Crystal record: BaAl2PtSi (I4mm)

BaAl2PtSi was built from BaMg2PtSi (I4mm) by replacing Mg by Al.

How was it computed?
Structure relaxed by r2SCAN in our DFT code. Relaxed separately: PBEsol (our DFT code).

Computing times, on virtual CPUs of a shared AMD EPYC server
Method | k-points | One run
r2SCAN (our DFT code) | 9×9×9 | 45 s on 1 CPU
PBEsol (our DFT code) | 9×9×9 | 29 s on 1 CPU
r2SCAN+rVV10 (VASP) | 9×9×9 | not given
HSE06 (our DFT code) | 7×7×7 | 72 s on 2 CPUs
One run is the wall time to compute the 5-atom cell from scratch, at fixed geometry with those k-points, plus any analysis of its bands, orbitals and charges, which differs between methods.

The plasma energy is the unscreened one, from the bands' slopes on the Fermi surface, which was sampled on a fine grid of its own, and not on the k-mesh. It is not the plasmon's energy, which is shifted by transitions between bands. Among metals that have been measured, Drude fits to optical data mostly come within 10% of such values for simple and noble metals. They are up to about 40% lower for transition metals and their compounds, and lower still for strongly correlated ones. The mean over directions is a root mean square. Spin-orbit coupling can matter with Pt: in tests on metals with 5d elements, it lowered the plasma energy by 5% typically and 17% at most. The resistivity is only the part that phonons cause in a perfect, ordered crystal, by the Boltzmann equation with harmonic phonons and no thermal expansion. In tests, half of 74 compounds measured 1.1 to 2 times r2SCAN's value, or 1.2 to 2.1 times PBEsol's, in part from their defects. A quarter measured more, carbides often several times as much, and a few about a third less than was computed. Spin-orbit coupling is left out, and can matter with Pt: in tests with Ta, W, Re, Ir and Pt, leaving it out put the resistivity 4 to 36% low. The mean over directions is the inverse of the mean conductivity, and is near a polycrystal's value.

What does the calculation predict?
Property | r2SCAN | PBEsol
Formation energy (eV/atom) | −0.754 | −0.724
Volume per atom (Å³) | 21.06 | 20.53
Resistivity from phonons at 300 K (mean over directions), in μΩ cm | 23.3 | 24.8
Drude plasma energy (mean over directions), in eV | 4.52 | 4.38

It has no band gap in r2SCAN. It has none in HSE06 either.

What is known of its stability?
At 0 K, r2SCAN finds no imaginary vibration in a supercell of 135 atoms.

Where are the atoms?
The crystal is tetragonal (I4mm). Its primitive cell in fractional coordinates:
a, b, c = 4.375, 4.375, 6.311 Å; α, β, γ = 110.28°, 110.28°, 90°
Al 0.7474 0.2474 0.4947
Al 0.2474 0.7474 0.4947
Si 0.3952 0.3952 0.7905
Ba 0.992 0.992 0.9841
Pt 0.6317 0.6317 0.2634